Relaxed structures: NbTi5C6

In NbTi5C6, every Ti atom was replaced by Zr or Hf. Each began in the structure of NbTi5C6, and the atoms and the lattice relaxed within its symmetry.

NbTi5C6 (P-3m1), relaxed in SG4 (VASP):
{"group": "P-3m1", "cell": {"a": 3.058, "c": 14.932}, "sites": [["C", "2c", 0, 0, 0.248], ["C", "2d", "1/3", "2/3", 0.4132], ["C", "2d", "1/3", "2/3", 0.9173], ["Nb", "1b", 0, 0, 0.5], ["Ti", "1a", 0, 0, 0], ["Ti", "2d", "1/3", "2/3", 0.1646], ["Ti", "2d", "1/3", "2/3", 0.6707]]}

NbZr5C6 (P-3m1), relaxed in PBEsol (our DFT code):
{"group": "P-3m1", "cell": {"a": 3.273, "c": 16.05}, "sites": [["C", "2c", 0, 0, 0.2535], ["C", "2d", "1/3", "2/3", 0.4226], ["C", "2d", "1/3", "2/3", 0.9155], ["Nb", "1b", 0, 0, 0.5], ["Zr", "1a", 0, 0, 0], ["Zr", "2d", "1/3", "2/3", 0.1684], ["Zr", "2d", "1/3", "2/3", 0.6632]]}

NbZr5C6 (P-3m1), relaxed in SG4 (VASP):
{"group": "P-3m1", "cell": {"a": 3.27, "c": 16.039}, "sites": [["C", "2c", 0, 0, 0.2536], ["C", "2d", "1/3", "2/3", 0.4227], ["C", "2d", "1/3", "2/3", 0.9155], ["Nb", "1b", 0, 0, 0.5], ["Zr", "1a", 0, 0, 0], ["Zr", "2d", "1/3", "2/3", 0.1684], ["Zr", "2d", "1/3", "2/3", 0.6632]]}

NbZr5C6 (P-3m1), relaxed in r2SCAN+SOC (our DFT code):
{"group": "P-3m1", "cell": {"a": 3.301, "c": 16.192}, "sites": [["C", "2c", 0, 0, 0.2536], ["C", "2d", "1/3", "2/3", 0.4227], ["C", "2d", "1/3", "2/3", 0.9154], ["Nb", "1b", 0, 0, 0.5], ["Zr", "1a", 0, 0, 0], ["Zr", "2d", "1/3", "2/3", 0.1683], ["Zr", "2d", "1/3", "2/3", 0.6634]]}

NbZr5C6 (P-3m1), relaxed in HSE06 (our DFT code):
{"group": "P-3m1", "cell": {"a": 3.285, "c": 16.117}, "sites": [["C", "2c", 0, 0, 0.2537], ["C", "2d", "1/3", "2/3", 0.4229], ["C", "2d", "1/3", "2/3", 0.9154], ["Nb", "1b", 0, 0, 0.5], ["Zr", "1a", 0, 0, 0], ["Zr", "2d", "1/3", "2/3", 0.1682], ["Zr", "2d", "1/3", "2/3", 0.6636]]}

NbHf5C6 (P-3m1), relaxed in SG4 (VASP):
{"group": "P-3m1", "cell": {"a": 3.234, "c": 15.854}, "sites": [["C", "2c", 0, 0, 0.2527], ["C", "2d", "1/3", "2/3", 0.4208], ["C", "2d", "1/3", "2/3", 0.9157], ["Hf", "1a", 0, 0, 0], ["Hf", "2d", "1/3", "2/3", 0.1678], ["Hf", "2d", "1/3", "2/3", 0.6644], ["Nb", "1b", 0, 0, 0.5]]}

NbHf5C6 (P-3m1), relaxed in r2SCAN+SOC (our DFT code):
{"group": "P-3m1", "cell": {"a": 3.258, "c": 15.974}, "sites": [["C", "2c", 0, 0, 0.2526], ["C", "2d", "1/3", "2/3", 0.4205], ["C", "2d", "1/3", "2/3", 0.9158], ["Hf", "1a", 0, 0, 0], ["Hf", "2d", "1/3", "2/3", 0.1676], ["Hf", "2d", "1/3", "2/3", 0.6647], ["Nb", "1b", 0, 0, 0.5]]}

NbHf5C6 (P-3m1), relaxed in HSE06 (our DFT code):
{"group": "P-3m1", "cell": {"a": 3.257, "c": 15.97}, "sites": [["C", "2c", 0, 0, 0.253], ["C", "2d", "1/3", "2/3", 0.4214], ["C", "2d", "1/3", "2/3", 0.9156], ["Hf", "1a", 0, 0, 0], ["Hf", "2d", "1/3", "2/3", 0.1678], ["Hf", "2d", "1/3", "2/3", 0.6644], ["Nb", "1b", 0, 0, 0.5]]}

NbZr5C6 (P-3m1), held on the lattice of NbTi5C6, relaxed in r2SCAN (our DFT code):
{"group": "P-3m1", "cell": {"a": 3.083, "c": 15.066}, "sites": [["C", "2c", 0, 0, 0.2531], ["C", "2d", "1/3", "2/3", 0.422], ["C", "2d", "1/3", "2/3", 0.9157], ["Nb", "1b", 0, 0, 0.5], ["Zr", "1a", 0, 0, 0], ["Zr", "2d", "1/3", "2/3", 0.1683], ["Zr", "2d", "1/3", "2/3", 0.6635]]}

NbZr5C6 (P-3m1), held on the lattice of NbTi5C6, relaxed in PBEsol (our DFT code):
{"group": "P-3m1", "cell": {"a": 3.06, "c": 14.942}, "sites": [["C", "2c", 0, 0, 0.2529], ["C", "2d", "1/3", "2/3", 0.4219], ["C", "2d", "1/3", "2/3", 0.9157], ["Nb", "1b", 0, 0, 0.5], ["Zr", "1a", 0, 0, 0], ["Zr", "2d", "1/3", "2/3", 0.1683], ["Zr", "2d", "1/3", "2/3", 0.6633]]}

NbZr5C6 (P-3m1), held on the lattice of NbTi5C6, relaxed in SG4 (VASP):
{"group": "P-3m1", "cell": {"a": 3.058, "c": 14.932}, "sites": [["C", "2c", 0, 0, 0.253], ["C", "2d", "1/3", "2/3", 0.422], ["C", "2d", "1/3", "2/3", 0.9157], ["Nb", "1b", 0, 0, 0.5], ["Zr", "1a", 0, 0, 0], ["Zr", "2d", "1/3", "2/3", 0.1684], ["Zr", "2d", "1/3", "2/3", 0.6633]]}

NbZr5C6 (P-3m1), held on the lattice of NbTi5C6, relaxed in r2SCAN+SOC (our DFT code):
{"group": "P-3m1", "cell": {"a": 3.083, "c": 15.068}, "sites": [["C", "2c", 0, 0, 0.2531], ["C", "2d", "1/3", "2/3", 0.422], ["C", "2d", "1/3", "2/3", 0.9157], ["Nb", "1b", 0, 0, 0.5], ["Zr", "1a", 0, 0, 0], ["Zr", "2d", "1/3", "2/3", 0.1683], ["Zr", "2d", "1/3", "2/3", 0.6635]]}

NbZr5C6 (P-3m1), held on the lattice of NbTi5C6, relaxed in HSE06 (our DFT code):
{"group": "P-3m1", "cell": {"a": 3.065, "c": 14.985}, "sites": [["C", "2c", 0, 0, 0.2531], ["C", "2d", "1/3", "2/3", 0.4221], ["C", "2d", "1/3", "2/3", 0.9156], ["Nb", "1b", 0, 0, 0.5], ["Zr", "1a", 0, 0, 0], ["Zr", "2d", "1/3", "2/3", 0.1682], ["Zr", "2d", "1/3", "2/3", 0.6636]]}
